Relaxed structures: SrPtAs

Films of SrPtAs with (11-20) faces were cut to different thicknesses. Each has the bulk's composition, and bare surfaces. Indices refer to the conventional cell of the ordered crystal (P-6m2). The in-plane lattice was held at the bulk's, and all atoms relaxed.

SrPtAs (P-6m2), relaxed in r2SCAN:
{"group": "P-6m2", "cell": {"a": 4.273, "c": 4.483}, "sites": [["As", "1f", "2/3", "1/3", 0.5], ["Pt", "1d", "1/3", "2/3", 0.5], ["Sr", "1a", 0, 0, 0]]}

SrPtAs (P-6m2), relaxed in PBEsol:
{"group": "P-6m2", "cell": {"a": 4.251, "c": 4.419}, "sites": [["As", "1f", "2/3", "1/3", 0.5], ["Pt", "1d", "1/3", "2/3", 0.5], ["Sr", "1a", 0, 0, 0]]}

The (11-20) surface of SrPtAs (P-6m2), 4.3 Å film, relaxed in r2SCAN:
6
Lattice="4.4829 0 0 0 7.401 0 0 0 15.1256" pbc="T T F"
As 2.241 6.823 6.057
Sr 0 3.046 6.6
Pt 2.241 4.933 7.512
Pt 2.241 1.232 7.614
Sr 0 6.746 8.526
As 2.241 3.123 9.068

The (11-20) surface of SrPtAs (P-6m2), 4.3 Å film, relaxed in PBEsol:
6
Lattice="4.4192 0 0 0 7.3635 0 0 0 15.1256" pbc="T T F"
As 2.21 6.791 6.05
Sr 0 3.028 6.614
Pt 2.21 4.908 7.509
Pt 2.21 1.226 7.617
Sr 0 6.709 8.512
As 2.21 3.11 9.076

The (11-20) surface of SrPtAs (P-6m2), 6.4 Å film, relaxed in r2SCAN:
9
Lattice="4.4829 0 0 0 7.401 0 0 0 17.2513" pbc="T T F"
As 2.241 6.126 6.405
Sr 0 3.632 6.477
Pt 2.241 1.131 6.805
Sr 0 0.005 8.626
As 2.241 2.688 8.626
Pt 2.241 5.132 8.626
Pt 2.241 1.131 10.446
Sr 0 3.632 10.774
As 2.241 6.126 10.847

The (11-20) surface of SrPtAs (P-6m2), 6.4 Å film, relaxed in PBEsol:
9
Lattice="4.4192 0 0 0 7.3635 0 0 0 17.2513" pbc="T T F"
As 2.21 6.099 6.406
Sr 0 3.601 6.492
Pt 2.21 1.128 6.806
Sr 0 0.011 8.626
As 2.21 2.677 8.626
Pt 2.21 5.11 8.626
Pt 2.21 1.128 10.445
Sr 0 3.601 10.759
As 2.21 6.099 10.846

The (11-20) surface of SrPtAs (P-6m2), 8.5 Å film, relaxed in r2SCAN:
12
Lattice="4.4829 0 0 0 7.401 0 0 0 19.3769" pbc="T T F"
As 2.241 6.151 6.296
Sr 0 3.618 6.565
Pt 2.241 1.094 6.843
Pt 2.241 5.061 8.466
Sr 0 0.013 8.584
As 2.241 2.566 8.724
As 2.241 6.267 10.653
Sr 0 3.714 10.793
Pt 2.241 1.36 10.911
Pt 2.241 4.794 12.534
Sr 0 7.318 12.812
As 2.241 2.45 13.081

The (11-20) surface of SrPtAs (P-6m2), 8.5 Å film, relaxed in PBEsol:
12
Lattice="4.4192 0 0 0 7.3635 0 0 0 19.3769" pbc="T T F"
As 2.21 6.117 6.3
Sr 0 3.582 6.591
Pt 2.21 1.085 6.853
Pt 2.21 5.043 8.476
Sr 0 0.023 8.6
As 2.21 2.56 8.727
As 2.21 6.242 10.65
Sr 0 3.705 10.777
Pt 2.21 1.361 10.9
Pt 2.21 4.766 12.524
Sr 0 7.263 12.786
As 2.21 2.435 13.077

The (11-20) surface of SrPtAs (P-6m2), 10.6 Å film, relaxed in r2SCAN:
15
Lattice="4.4829 0 0 0 7.401 0 0 0 21.5026" pbc="T T F"
As 2.241 6.157 6.254
Sr 0 3.566 6.527
Pt 2.241 1.095 6.91
Pt 2.241 5.071 8.411
Sr 0 7.373 8.628
As 2.241 2.636 8.749
Pt 2.241 1.195 10.751
Sr 0 3.796 10.751
As 2.241 6.12 10.751
As 2.241 2.636 12.754
Sr 0 7.373 12.875
Pt 2.241 5.071 13.092
Pt 2.241 1.095 14.592
Sr 0 3.566 14.976
As 2.241 6.157 15.249

The (11-20) surface of SrPtAs (P-6m2), 10.6 Å film, relaxed in PBEsol:
15
Lattice="4.4192 0 0 0 7.3635 0 0 0 21.5026" pbc="T T F"
As 2.21 6.123 6.273
Sr 0 3.537 6.567
Pt 2.21 1.088 6.929
Pt 2.21 5.053 8.437
Sr 0 7.342 8.644
As 2.21 2.627 8.763
Pt 2.21 1.187 10.751
Sr 0 3.775 10.751
As 2.21 6.09 10.751
As 2.21 2.627 12.739
Sr 0 7.342 12.859
Pt 2.21 5.053 13.065
Pt 2.21 1.088 14.574
Sr 0 3.537 14.935
As 2.21 6.123 15.23
